Relaxed structures: La2Au2AlInGa4

In La2Au2AlInGa4, every Au atom was replaced by Cu, Pd or Ag. Each began in the structure of La2Au2AlInGa4, and the atoms and the lattice relaxed within its symmetry.

La2Au2AlInGa4 (Pmm2), relaxed in r2SCAN (our DFT code):
{"group": "Pmm2", "cell": {"a": 4.383, "b": 4.398, "c": 11.067}, "sites": [["Al", "1c", 0.5, 0, 0.2571], ["Au", "1a", 0, 0, 0.6234], ["Au", "1d", 0.5, 0.5, 0.141], ["Ga", "1a", 0, 0, 0.3974], ["Ga", "1b", 0, 0.5, 0.2625], ["Ga", "1c", 0.5, 0, 0.7603], ["Ga", "1d", 0.5, 0.5, 0.9136], ["In", "1b", 0, 0.5, 0.764], ["La", "1a", 0, 0, 0.0059], ["La", "1d", 0.5, 0.5, 0.4919]]}

La2Au2AlInGa4 (Pmm2), relaxed in PBEsol (our DFT code):
{"group": "Pmm2", "cell": {"a": 4.343, "b": 4.372, "c": 10.974}, "sites": [["Al", "1c", 0.5, 0, 0.2571], ["Au", "1a", 0, 0, 0.6235], ["Au", "1d", 0.5, 0.5, 0.1406], ["Ga", "1a", 0, 0, 0.3978], ["Ga", "1b", 0, 0.5, 0.2629], ["Ga", "1c", 0.5, 0, 0.7605], ["Ga", "1d", 0.5, 0.5, 0.9138], ["In", "1b", 0, 0.5, 0.7641], ["La", "1a", 0, 0, 0.0051], ["La", "1d", 0.5, 0.5, 0.4918]]}

La2Au2AlInGa4 (Pmm2), relaxed in WC (GPAW):
{"group": "Pmm2", "cell": {"a": 4.355, "b": 4.386, "c": 11.023}, "sites": [["Al", "1c", 0.5, 0, 0.2565], ["Au", "1a", 0, 0, 0.6241], ["Au", "1d", 0.5, 0.5, 0.1404], ["Ga", "1a", 0, 0, 0.3984], ["Ga", "1b", 0, 0.5, 0.263], ["Ga", "1c", 0.5, 0, 0.7605], ["Ga", "1d", 0.5, 0.5, 0.9135], ["In", "1b", 0, 0.5, 0.7643], ["La", "1a", 0, 0, 0.0045], ["La", "1d", 0.5, 0.5, 0.492]]}

La2Au2AlInGa4 (Pmm2), relaxed in r2SCAN+rVV10+SOC (our DFT code):
{"group": "Pmm2", "cell": {"a": 4.359, "b": 4.38, "c": 10.989}, "sites": [["Al", "1c", 0.5, 0, 0.2568], ["Au", "1a", 0, 0, 0.6239], ["Au", "1d", 0.5, 0.5, 0.1409], ["Ga", "1a", 0, 0, 0.3978], ["Ga", "1b", 0, 0.5, 0.2624], ["Ga", "1c", 0.5, 0, 0.7599], ["Ga", "1d", 0.5, 0.5, 0.9134], ["In", "1b", 0, 0.5, 0.7638], ["La", "1a", 0, 0, 0.0055], ["La", "1d", 0.5, 0.5, 0.4927]]}

La2Au2AlInGa4 (Pmm2), relaxed in HSE06 (our DFT code):
{"group": "Pmm2", "cell": {"a": 4.381, "b": 4.399, "c": 11.104}, "sites": [["Al", "1c", 0.5, 0, 0.2567], ["Au", "1a", 0, 0, 0.6241], ["Au", "1d", 0.5, 0.5, 0.1412], ["Ga", "1a", 0, 0, 0.3989], ["Ga", "1b", 0, 0.5, 0.262], ["Ga", "1c", 0.5, 0, 0.7602], ["Ga", "1d", 0.5, 0.5, 0.915], ["In", "1b", 0, 0.5, 0.7639], ["La", "1a", 0, 0, 0.0046], ["La", "1d", 0.5, 0.5, 0.4906]]}

La2Au2AlInGa4 (Pmm2), relaxed in HISS+SOC (our DFT code):
{"group": "Pmm2", "cell": {"a": 4.362, "b": 4.383, "c": 11.048}, "sites": [["Al", "1c", 0.5, 0, 0.2564], ["Au", "1a", 0, 0, 0.6249], ["Au", "1d", 0.5, 0.5, 0.1411], ["Ga", "1a", 0, 0, 0.3995], ["Ga", "1b", 0, 0.5, 0.2618], ["Ga", "1c", 0.5, 0, 0.7601], ["Ga", "1d", 0.5, 0.5, 0.9146], ["In", "1b", 0, 0.5, 0.7638], ["La", "1a", 0, 0, 0.0043], ["La", "1d", 0.5, 0.5, 0.4907]]}

La2Cu2AlInGa4 (Pmm2), relaxed in PBEsol (our DFT code):
{"group": "Pmm2", "cell": {"a": 4.261, "b": 4.283, "c": 10.623}, "sites": [["Al", "1c", 0.5, 0, 0.2536], ["Cu", "1a", 0, 0, 0.6272], ["Cu", "1d", 0.5, 0.5, 0.1422], ["Ga", "1a", 0, 0, 0.4041], ["Ga", "1b", 0, 0.5, 0.254], ["Ga", "1c", 0.5, 0, 0.7525], ["Ga", "1d", 0.5, 0.5, 0.9187], ["In", "1b", 0, 0.5, 0.7565], ["La", "1a", 0, 0, 0.0104], ["La", "1d", 0.5, 0.5, 0.4981]]}

La2Cu2AlInGa4 (Pmm2), relaxed in r2SCAN+rVV10+SOC (our DFT code):
{"group": "Pmm2", "cell": {"a": 4.279, "b": 4.295, "c": 10.683}, "sites": [["Al", "1c", 0.5, 0, 0.2541], ["Cu", "1a", 0, 0, 0.6271], ["Cu", "1d", 0.5, 0.5, 0.1416], ["Ga", "1a", 0, 0, 0.4036], ["Ga", "1b", 0, 0.5, 0.2541], ["Ga", "1c", 0.5, 0, 0.7529], ["Ga", "1d", 0.5, 0.5, 0.9176], ["In", "1b", 0, 0.5, 0.7563], ["La", "1a", 0, 0, 0.0111], ["La", "1d", 0.5, 0.5, 0.4989]]}

La2Cu2AlInGa4 (Pmm2), relaxed in HSE06 (our DFT code):
{"group": "Pmm2", "cell": {"a": 4.301, "b": 4.315, "c": 10.813}, "sites": [["Al", "1c", 0.5, 0, 0.2539], ["Cu", "1a", 0, 0, 0.626], ["Cu", "1d", 0.5, 0.5, 0.1411], ["Ga", "1a", 0, 0, 0.403], ["Ga", "1b", 0, 0.5, 0.2545], ["Ga", "1c", 0.5, 0, 0.754], ["Ga", "1d", 0.5, 0.5, 0.9177], ["In", "1b", 0, 0.5, 0.7565], ["La", "1a", 0, 0, 0.0117], ["La", "1d", 0.5, 0.5, 0.4986]]}

La2Cu2AlInGa4 (Pmm2), relaxed in HISS+SOC (our DFT code):
{"group": "Pmm2", "cell": {"a": 4.284, "b": 4.295, "c": 10.808}, "sites": [["Al", "1c", 0.5, 0, 0.2543], ["Cu", "1a", 0, 0, 0.6258], ["Cu", "1d", 0.5, 0.5, 0.1401], ["Ga", "1a", 0, 0, 0.4026], ["Ga", "1b", 0, 0.5, 0.255], ["Ga", "1c", 0.5, 0, 0.7548], ["Ga", "1d", 0.5, 0.5, 0.9166], ["In", "1b", 0, 0.5, 0.7568], ["La", "1a", 0, 0, 0.012], ["La", "1d", 0.5, 0.5, 0.4993]]}

La2Pd2AlInGa4 (Pmm2), relaxed in PBEsol (our DFT code):
{"group": "Pmm2", "cell": {"a": 4.33, "b": 4.35, "c": 10.781}, "sites": [["Al", "1c", 0.5, 0, 0.2548], ["Ga", "1a", 0, 0, 0.4015], ["Ga", "1b", 0, 0.5, 0.2577], ["Ga", "1c", 0.5, 0, 0.755], ["Ga", "1d", 0.5, 0.5, 0.9173], ["In", "1b", 0, 0.5, 0.7617], ["La", "1a", 0, 0, 0.0041], ["La", "1d", 0.5, 0.5, 0.4918], ["Pd", "1a", 0, 0, 0.6289], ["Pd", "1d", 0.5, 0.5, 0.1444]]}

La2Pd2AlInGa4 (Pmm2), relaxed in r2SCAN+rVV10+SOC (our DFT code):
{"group": "Pmm2", "cell": {"a": 4.348, "b": 4.359, "c": 10.84}, "sites": [["Al", "1c", 0.5, 0, 0.2552], ["Ga", "1a", 0, 0, 0.401], ["Ga", "1b", 0, 0.5, 0.2575], ["Ga", "1c", 0.5, 0, 0.7552], ["Ga", "1d", 0.5, 0.5, 0.9167], ["In", "1b", 0, 0.5, 0.7616], ["La", "1a", 0, 0, 0.0045], ["La", "1d", 0.5, 0.5, 0.4921], ["Pd", "1a", 0, 0, 0.629], ["Pd", "1d", 0.5, 0.5, 0.1444]]}

La2Pd2AlInGa4 (Pmm2), relaxed in HSE06 (our DFT code):
{"group": "Pmm2", "cell": {"a": 4.375, "b": 4.386, "c": 10.884}, "sites": [["Al", "1c", 0.5, 0, 0.2541], ["Ga", "1a", 0, 0, 0.4018], ["Ga", "1b", 0, 0.5, 0.2568], ["Ga", "1c", 0.5, 0, 0.7547], ["Ga", "1d", 0.5, 0.5, 0.9184], ["In", "1b", 0, 0.5, 0.7613], ["La", "1a", 0, 0, 0.004], ["La", "1d", 0.5, 0.5, 0.4903], ["Pd", "1a", 0, 0, 0.6299], ["Pd", "1d", 0.5, 0.5, 0.1458]]}

La2Pd2AlInGa4 (Pmm2), relaxed in HISS+SOC (our DFT code):
{"group": "Pmm2", "cell": {"a": 4.361, "b": 4.366, "c": 10.874}, "sites": [["Al", "1c", 0.5, 0, 0.2544], ["Ga", "1a", 0, 0, 0.4012], ["Ga", "1b", 0, 0.5, 0.2571], ["Ga", "1c", 0.5, 0, 0.7554], ["Ga", "1d", 0.5, 0.5, 0.9175], ["In", "1b", 0, 0.5, 0.7616], ["La", "1a", 0, 0, 0.0042], ["La", "1d", 0.5, 0.5, 0.4906], ["Pd", "1a", 0, 0, 0.6299], ["Pd", "1d", 0.5, 0.5, 0.1453]]}

La2Ag2AlInGa4 (Pmm2), relaxed in PBEsol (our DFT code):
{"group": "Pmm2", "cell": {"a": 4.329, "b": 4.352, "c": 11.092}, "sites": [["Ag", "1a", 0, 0, 0.6233], ["Ag", "1d", 0.5, 0.5, 0.1384], ["Al", "1c", 0.5, 0, 0.2589], ["Ga", "1a", 0, 0, 0.3983], ["Ga", "1b", 0, 0.5, 0.2623], ["Ga", "1c", 0.5, 0, 0.7626], ["Ga", "1d", 0.5, 0.5, 0.9132], ["In", "1b", 0, 0.5, 0.7628], ["La", "1a", 0, 0, 0.0052], ["La", "1d", 0.5, 0.5, 0.4921]]}

La2Ag2AlInGa4 (Pmm2), relaxed in WC (GPAW):
{"group": "Pmm2", "cell": {"a": 4.337, "b": 4.372, "c": 11.097}, "sites": [["Ag", "1a", 0, 0, 0.6243], ["Ag", "1d", 0.5, 0.5, 0.1388], ["Al", "1c", 0.5, 0, 0.2582], ["Ga", "1a", 0, 0, 0.3998], ["Ga", "1b", 0, 0.5, 0.2618], ["Ga", "1c", 0.5, 0, 0.7618], ["Ga", "1d", 0.5, 0.5, 0.9138], ["In", "1b", 0, 0.5, 0.7628], ["La", "1a", 0, 0, 0.0042], ["La", "1d", 0.5, 0.5, 0.4919]]}

La2Ag2AlInGa4 (Pmm2), relaxed in r2SCAN+rVV10+SOC (our DFT code):
{"group": "Pmm2", "cell": {"a": 4.349, "b": 4.359, "c": 11.161}, "sites": [["Ag", "1a", 0, 0, 0.623], ["Ag", "1d", 0.5, 0.5, 0.138], ["Al", "1c", 0.5, 0, 0.2595], ["Ga", "1a", 0, 0, 0.3976], ["Ga", "1b", 0, 0.5, 0.2622], ["Ga", "1c", 0.5, 0, 0.7628], ["Ga", "1d", 0.5, 0.5, 0.9121], ["In", "1b", 0, 0.5, 0.7628], ["La", "1a", 0, 0, 0.0061], ["La", "1d", 0.5, 0.5, 0.4931]]}

La2Ag2AlInGa4 (Pmm2), relaxed in HSE06 (our DFT code):
{"group": "Pmm2", "cell": {"a": 4.365, "b": 4.377, "c": 11.296}, "sites": [["Ag", "1a", 0, 0, 0.6227], ["Ag", "1d", 0.5, 0.5, 0.1379], ["Al", "1c", 0.5, 0, 0.2593], ["Ga", "1a", 0, 0, 0.3984], ["Ga", "1b", 0, 0.5, 0.2621], ["Ga", "1c", 0.5, 0, 0.7636], ["Ga", "1d", 0.5, 0.5, 0.9134], ["In", "1b", 0, 0.5, 0.7631], ["La", "1a", 0, 0, 0.0053], ["La", "1d", 0.5, 0.5, 0.4913]]}

La2Ag2AlInGa4 (Pmm2), relaxed in HISS+SOC (our DFT code):
{"group": "Pmm2", "cell": {"a": 4.319, "b": 4.328, "c": 11.433}, "sites": [["Ag", "1a", 0, 0, 0.379], ["Ag", "1d", 0.5, 0.5, 0.8647], ["Al", "1b", 0, 0.5, 0.7393], ["Ga", "1a", 0, 0, 0.6013], ["Ga", "1b", 0, 0.5, 0.2352], ["Ga", "1c", 0.5, 0, 0.7374], ["Ga", "1d", 0.5, 0.5, 0.0874], ["In", "1c", 0.5, 0, 0.2359], ["La", "1a", 0, 0, 0.9945], ["La", "1d", 0.5, 0.5, 0.5081]]}

La2Cu2AlInGa4 (Pmm2), held on the lattice of La2Au2AlInGa4, relaxed in r2SCAN (our DFT code):
{"group": "Pmm2", "cell": {"a": 4.383, "b": 4.398, "c": 11.067}, "sites": [["Al", "1c", 0.5, 0, 0.2542], ["Cu", "1a", 0, 0, 0.6274], ["Cu", "1d", 0.5, 0.5, 0.1427], ["Ga", "1a", 0, 0, 0.4045], ["Ga", "1b", 0, 0.5, 0.2534], ["Ga", "1c", 0.5, 0, 0.7517], ["Ga", "1d", 0.5, 0.5, 0.9188], ["In", "1b", 0, 0.5, 0.7562], ["La", "1a", 0, 0, 0.0109], ["La", "1d", 0.5, 0.5, 0.4973]]}

La2Cu2AlInGa4 (Pmm2), held on the lattice of La2Au2AlInGa4, relaxed in PBEsol (our DFT code):
{"group": "Pmm2", "cell": {"a": 4.343, "b": 4.372, "c": 10.974}, "sites": [["Al", "1c", 0.5, 0, 0.2536], ["Cu", "1a", 0, 0, 0.6275], ["Cu", "1d", 0.5, 0.5, 0.1427], ["Ga", "1a", 0, 0, 0.4055], ["Ga", "1b", 0, 0.5, 0.2534], ["Ga", "1c", 0.5, 0, 0.7514], ["Ga", "1d", 0.5, 0.5, 0.92], ["In", "1b", 0, 0.5, 0.7563], ["La", "1a", 0, 0, 0.0098], ["La", "1d", 0.5, 0.5, 0.4969]]}

La2Cu2AlInGa4 (Pmm2), held on the lattice of La2Au2AlInGa4, relaxed in r2SCAN+rVV10+SOC (our DFT code):
{"group": "Pmm2", "cell": {"a": 4.359, "b": 4.38, "c": 10.99}, "sites": [["Al", "1c", 0.5, 0, 0.2541], ["Cu", "1a", 0, 0, 0.6276], ["Cu", "1d", 0.5, 0.5, 0.1423], ["Ga", "1a", 0, 0, 0.4046], ["Ga", "1b", 0, 0.5, 0.2535], ["Ga", "1c", 0.5, 0, 0.7519], ["Ga", "1d", 0.5, 0.5, 0.9185], ["In", "1b", 0, 0.5, 0.7562], ["La", "1a", 0, 0, 0.0106], ["La", "1d", 0.5, 0.5, 0.498]]}

La2Cu2AlInGa4 (Pmm2), held on the lattice of La2Au2AlInGa4, relaxed in HSE06 (our DFT code):
{"group": "Pmm2", "cell": {"a": 4.38, "b": 4.399, "c": 11.108}, "sites": [["Al", "1c", 0.5, 0, 0.254], ["Cu", "1a", 0, 0, 0.6262], ["Cu", "1d", 0.5, 0.5, 0.1416], ["Ga", "1a", 0, 0, 0.4035], ["Ga", "1b", 0, 0.5, 0.2541], ["Ga", "1c", 0.5, 0, 0.7535], ["Ga", "1d", 0.5, 0.5, 0.9183], ["In", "1b", 0, 0.5, 0.7564], ["La", "1a", 0, 0, 0.0118], ["La", "1d", 0.5, 0.5, 0.4977]]}

La2Cu2AlInGa4 (Pmm2), held on the lattice of La2Au2AlInGa4, relaxed in HISS+SOC (our DFT code):
{"group": "Pmm2", "cell": {"a": 4.361, "b": 4.382, "c": 11.054}, "sites": [["Al", "1c", 0.5, 0, 0.2543], ["Cu", "1a", 0, 0, 0.6262], ["Cu", "1d", 0.5, 0.5, 0.1407], ["Ga", "1a", 0, 0, 0.4029], ["Ga", "1b", 0, 0.5, 0.2546], ["Ga", "1c", 0.5, 0, 0.7543], ["Ga", "1d", 0.5, 0.5, 0.9169], ["In", "1b", 0, 0.5, 0.7566], ["La", "1a", 0, 0, 0.0121], ["La", "1d", 0.5, 0.5, 0.4986]]}
